Relaxed structures: LuAl3

Biaxial strain was applied to LuAl3 in the (001) plane. Positive strain is tensile. The atoms and the rest of the lattice relaxed, so that the only stress is the imposed one.

LuAl3 (Pm-3m), -1% biaxial strain in the (001) plane, relaxed in PBEsol (VASP):
{"group": "P4/mmm", "cell": {"a": 4.123, "c": 4.189}, "sites": [["Al", "1c", 0.5, 0.5, 0], ["Al", "2e", 0, 0.5, 0.5], ["Lu", "1a", 0, 0, 0]]}

LuAl3 (Pm-3m), +1% biaxial strain in the (001) plane, relaxed in PBEsol (VASP):
{"group": "P4/mmm", "cell": {"a": 4.206, "c": 4.141}, "sites": [["Al", "1c", 0.5, 0.5, 0], ["Al", "2e", 0, 0.5, 0.5], ["Lu", "1a", 0, 0, 0]]}

LuAl3 (Pm-3m), +2% biaxial strain in the (001) plane, relaxed in PBEsol (VASP):
{"group": "P4/mmm", "cell": {"a": 4.248, "c": 4.121}, "sites": [["Al", "1c", 0.5, 0.5, 0], ["Al", "2e", 0, 0.5, 0.5], ["Lu", "1a", 0, 0, 0]]}

LuAl3 (Pm-3m), +2% biaxial strain in the (001) plane, other dimensions held, relaxed in PBEsol (VASP):
{"group": "P4/mmm", "cell": {"a": 4.248, "c": 4.165}, "sites": [["Al", "1c", 0.5, 0.5, 0], ["Al", "2e", 0, 0.5, 0.5], ["Lu", "1a", 0, 0, 0]]}
